Relaxed structures: MoIr6Rh

One point defect at a time was put into MoIr6Rh: Ir vacancy (site 1 of 2); Rh-on-Ir antisite (site 2 of 2); N interstitial. The perfect cell has 24 atoms. Its lattice was held, and the atoms relaxed.

A neutral Ir vacancy (site 1 of 2) in MoIr6Rh (P-6m2), 24-atom cell, relaxed in r2SCAN:
23
Lattice="-2.7432 -4.7513 4.3789 5.4863 0 4.3789 -2.7432 4.7513 4.3789" pbc="T T T"
Ir -0.022 -1.611 2.224
Mo -2.722 -4.713 4.377
Ir 1.388 -2.36 4.388
Ir -2.727 -0.009 4.383
Mo -0.023 -0.038 4.381
Ir 2.756 -0.015 4.389
Ir -1.352 2.372 4.369
Ir 1.344 2.361 4.361
Ir -1.359 -3.927 6.534
Rh -2.707 -1.607 6.5
Ir 1.347 -3.941 6.554
Ir -0.028 -1.611 6.557
Rh 2.782 -1.603 6.637
Ir -4.105 0.83 6.58
Ir -1.4 0.804 6.583
Ir 1.38 0.796 6.578
Ir 4.097 0.802 6.568
Rh -0.021 3.18 6.568
Ir 2.744 3.158 6.559
Ir -2.748 -0.022 8.749
Ir 1.388 -2.385 8.754
Mo -0.005 0.003 8.758
Ir 1.371 2.407 8.776

A neutral Ir vacancy (site 1 of 2) in MoIr6Rh (P-6m2), 24-atom cell, relaxed in PBEsol:
23
Lattice="-2.7318 -4.7316 4.3627 5.4636 0 4.3627 -2.7318 4.7316 4.3627" pbc="T T T"
Ir -0.022 -1.603 2.212
Ir 1.343 2.354 4.344
Mo -2.712 -4.696 4.361
Ir 1.378 -2.353 4.37
Ir -2.718 -0.01 4.366
Mo -0.021 -0.035 4.364
Ir 2.743 -0.013 4.372
Ir -1.349 2.363 4.354
Ir -1.354 -3.911 6.514
Ir 1.345 -3.926 6.532
Rh -2.698 -1.598 6.483
Ir -0.026 -1.604 6.532
Ir 4.084 0.797 6.544
Ir 2.733 3.146 6.537
Rh -0.018 3.165 6.544
Rh 2.767 -1.595 6.605
Ir -4.088 0.825 6.556
Ir -1.391 0.798 6.556
Ir 1.373 0.792 6.551
Ir 1.381 -2.373 8.722
Ir -2.737 -0.017 8.718
Mo -0.004 0.002 8.725
Ir 1.365 2.392 8.744

A neutral Rh-on-Ir antisite (site 2 of 2) in MoIr6Rh (P-6m2), 24-atom cell, relaxed in r2SCAN:
24
Lattice="-2.7432 -4.7513 4.3789 5.4863 0 4.3789 -2.7432 4.7513 4.3789" pbc="T T T"
Mo -0.002 0.002 0.005
Ir -1.379 -2.375 4.378
Ir -2.742 -0.014 4.377
Mo 0.001 0 4.379
Ir 2.745 -0.009 4.385
Ir -1.359 2.382 4.381
Rh 1.36 -3.953 6.568
Ir -1.355 -3.949 6.569
Rh -2.744 -1.583 6.568
Ir -0.001 -1.603 6.568
Rh 2.742 -1.582 6.568
Ir -4.099 0.801 6.564
Ir -1.387 0.798 6.568
Ir 1.386 0.804 6.573
Ir 4.102 0.802 6.568
Ir -2.746 3.149 6.564
Ir 2.743 3.15 6.573
Rh -0.002 3.168 6.569
Ir -1.376 -2.369 8.759
Ir 1.379 -2.372 8.761
Ir -2.743 -0.008 8.754
Mo -0.003 0 8.753
Ir -1.363 2.378 8.752
Ir 1.357 2.384 8.758

A neutral Rh-on-Ir antisite (site 2 of 2) in MoIr6Rh (P-6m2), 24-atom cell, relaxed in PBEsol:
24
Lattice="-2.7318 -4.7316 4.3627 5.4636 0 4.3627 -2.7318 4.7316 4.3627" pbc="T T T"
Mo -0.002 0.002 0.004
Ir -1.373 -2.365 4.362
Ir -2.731 -0.011 4.361
Mo 0.001 0 4.363
Ir 2.734 -0.007 4.367
Ir -1.356 2.371 4.365
Ir -1.352 -3.934 6.545
Rh 1.357 -3.938 6.544
Rh -2.732 -1.577 6.544
Ir 0 -1.594 6.544
Rh 2.731 -1.575 6.544
Ir -4.085 0.796 6.54
Ir -1.379 0.794 6.544
Ir 1.378 0.799 6.548
Ir 4.087 0.797 6.544
Ir -2.734 3.139 6.54
Ir 2.732 3.139 6.548
Rh -0.002 3.154 6.544
Ir -1.37 -2.36 8.726
Ir 1.372 -2.363 8.728
Ir -2.731 -0.007 8.723
Mo -0.003 0.001 8.722
Ir -1.359 2.368 8.721
Ir 1.354 2.373 8.725

A neutral N interstitial in MoIr6Rh (P-6m2), 24-atom cell, relaxed in r2SCAN:
25
Lattice="-2.7432 -4.7513 4.3789 5.4863 0 4.3789 -2.7432 4.7513 4.3789" pbc="T T T"
Ir 1.348 0.747 2.135
Ir 1.154 2.274 4.224
Ir 2.696 -0.042 4.343
Ir -1.41 -2.406 4.354
Mo -0.059 -0.028 4.352
Mo 5.436 0.022 4.415
Ir -1.39 2.309 4.436
Rh -2.848 -1.601 6.505
Ir -0.048 -1.629 6.492
Rh 2.709 -1.588 6.52
Ir -1.462 0.758 6.542
Ir 1.341 0.794 6.529
Ir 4.042 0.793 6.552
Ir -2.801 3.126 6.556
Rh -0.027 3.14 6.55
Ir 2.683 3.108 6.881
Ir 1.486 -2.465 8.606
Mo -0.064 0.093 8.597
Ir -2.803 -0.062 8.724
Ir 2.684 -0.034 8.715
Ir -1.417 2.363 8.72
Ir 1.254 2.328 8.812
N -0.053 -1.645 9.386
Ir -1.443 0.756 10.886
Ir 1.33 0.77 10.949

A neutral N interstitial in MoIr6Rh (P-6m2), 24-atom cell, relaxed in PBEsol:
25
Lattice="-2.7318 -4.7316 4.3627 5.4636 0 4.3627 -2.7318 4.7316 4.3627" pbc="T T T"
Ir 1.34 0.743 2.129
Ir 1.151 2.266 4.209
Ir -1.404 -2.397 4.337
Mo -0.059 -0.03 4.335
Ir 2.684 -0.038 4.326
Mo 5.414 0.019 4.399
Ir -1.385 2.302 4.418
Rh -2.835 -1.595 6.48
Ir -0.049 -1.621 6.471
Rh 2.697 -1.581 6.496
Ir -1.454 0.755 6.515
Ir 1.333 0.79 6.502
Ir 4.027 0.789 6.526
Ir -2.79 3.114 6.532
Rh -0.027 3.126 6.526
Ir 2.672 3.096 6.853
Ir 1.476 -2.454 8.574
Mo -0.063 0.092 8.568
Ir -2.79 -0.058 8.691
Ir 2.672 -0.031 8.681
Ir -1.413 2.353 8.689
Ir 1.252 2.32 8.779
N -0.053 -1.64 9.353
Ir -1.432 0.749 10.847
Ir 1.32 0.764 10.905
